Cubic Ba2CoSeO6 from first principles

This crystal was built from Ba2MgSeO6 (Fm-3m) by replacing Mg by Co.

r2SCAN: meta-GGA DFT (VASP), gave the structure
PBEsol: plane-wave DFT (GPAW), relaxed for itself
PBEsol+SOC: plane-wave DFT (VASP), at the r2SCAN geometry

Computing times, on virtual CPUs of a shared Intel Xeon server
Method | k-points | One run
r2SCAN (VASP) | 6×6×6 | not given
PBEsol (GPAW) | 6×6×6 | 3.6 min on 2 CPUs
PBEsol+SOC (VASP) | 6×6×6 | not given
SCAN (GPAW) | 6×6×6 | 1.9 min on 8 CPUs
One run is the wall time to compute the 10-atom cell from scratch, at fixed geometry with those k-points, plus any analysis of its bands, orbitals and charges, which differs between methods.

r2SCAN often misses the gap of magnetic compounds like this one. Optical values are for the mean permittivity over polarisations, from direct transitions, broadened by 0.1 eV or more, and lack excitons, local fields and phonons. They have a k-mesh of their own (10×10×10), which can leave them a few per cent off. Free electrons have Gaussian fillings of 0.2 eV here, and an assumed damping of 0.1 eV. In tests on transparent crystals, the index at 589 nm was typically 11% too high in PBEsol and 6% too high in r2SCAN. In tests on known metals, the reflectance of orange or red light was typically 5 points off, but up to 30 in coloured ones such as copper and gold. Where d or f shells are partly filled, semilocal DFT can put their empty levels several eV too low, or make an insulator a metal, and the spectrum is then far off. In tests on known crystals, the index and extinction at 193 nm were typically 0.1 off, and at times 0.6. Bulk Ba2CoSeO6 was computed with parallel spins. At its relaxed geometry under PBEsol, one antiparallel start ends about 140 meV per magnetic atom higher, and no other order was tried.

data_Ba2CoSeO6
_symmetry_space_group_name_H-M 'Fm-3m'
_symmetry_Int_Tables_number 225
_cell_length_a 7.968
_cell_length_b 7.968
_cell_length_c 7.968
_cell_angle_alpha 90
_cell_angle_beta 90
_cell_angle_gamma 90
loop_
_atom_site_label
_atom_site_fract_x
_atom_site_fract_y
_atom_site_fract_z
O1 0 0 0.2695
Co1 0 0 0
Se1 0 0 0.5
Ba1 0.25 0.25 0.25

At 0 K, the machine-learned potential PET-OMat-S finds no imaginary vibration in a supercell of 80 atoms.

Property | r2SCAN | PBEsol | PBEsol+SOC
Formation energy (eV/atom) | −1.846 | −1.668 | n/a
Spin moment per atom (μB) | 0.30 | 0.32 | 0.30
Volume per atom (Å³) | 12.65 | 12.56 | n/a
Reflectance at 589 nm (%) | 15.5 | 37.6 | n/a
Refractive index at 589 nm | 2.24 | 1.67 | n/a
Extinction coefficient at 193 nm | 0.78 | 0.60 | n/a

It has no band gap in r2SCAN, and the states at the Fermi level are mainly Co d. The hybrid HSE06 in the program VASP has no result, as it failed a test of convergence.